Hf2TiMoSi4 (Pm)

The starting structure is that of TiSi (Pnma), with 1/2 of the Ti replaced by Hf and 1/4 of the Ti replaced by Mo in one ordered arrangement.

Method
Structure relaxed by r2SCAN in the program VASP. Relaxed separately: PBE (VASP) and the machine-learned potential SevenNet-l3i5.

Computing times, on virtual CPUs of a shared server
Method | k-points | One run
r2SCAN (VASP) | 7×9×5 | not given
r2SCAN (GPAW) | 7×9×5 | 4.9 min on 8 CPUs
PBE (VASP) | 7×9×5 | not given
r2SCAN+rVV10 (VASP) | 7×9×5 | not given
SevenNet-l3i5 | n/a | under 1 s on 1 CPU
One run is the wall time to compute the 8-atom cell from scratch, at fixed geometry with those k-points, plus any analysis of its bands, orbitals and charges, which differs between methods.

The density of states is a broadened average over interpolated bands, and can be 20% or more from the value at the Fermi level itself.

Structure
The crystal is monoclinic (Pm). Its primitive cell in extended XYZ format, in Å:
8
Lattice="5.0751 0 0.0006 0 3.7156 0 -0.0676 0 6.6392" pbc="T T T"
Si 4.375 1.858 3.047
Si 0.698 0 3.615
Si 1.802 0 0.28
Si 3.145 1.858 6.344
Ti 1.907 1.858 2.153
Mo 0.55 1.858 5.473
Hf 3.153 0 4.477
Hf 4.401 0 1.171

Properties
Method | Formation energy (eV/atom) | Volume per atom (Å³) | Bulk modulus (GPa) | Density of states at E_F (states/eV per atom)
r2SCAN | −0.636 | 15.65 | n/a | 0.46
PBE | −0.613 | 15.88 | n/a | 0.54
SevenNet-l3i5 | −0.699 | 15.82 | 176 | n/a

It has no band gap in r2SCAN, and the states at the Fermi level are mainly Mo d, Hf d and Ti d.

Stability
At 0 K, SevenNet-l3i5 finds no imaginary vibration in a supercell of 64 atoms.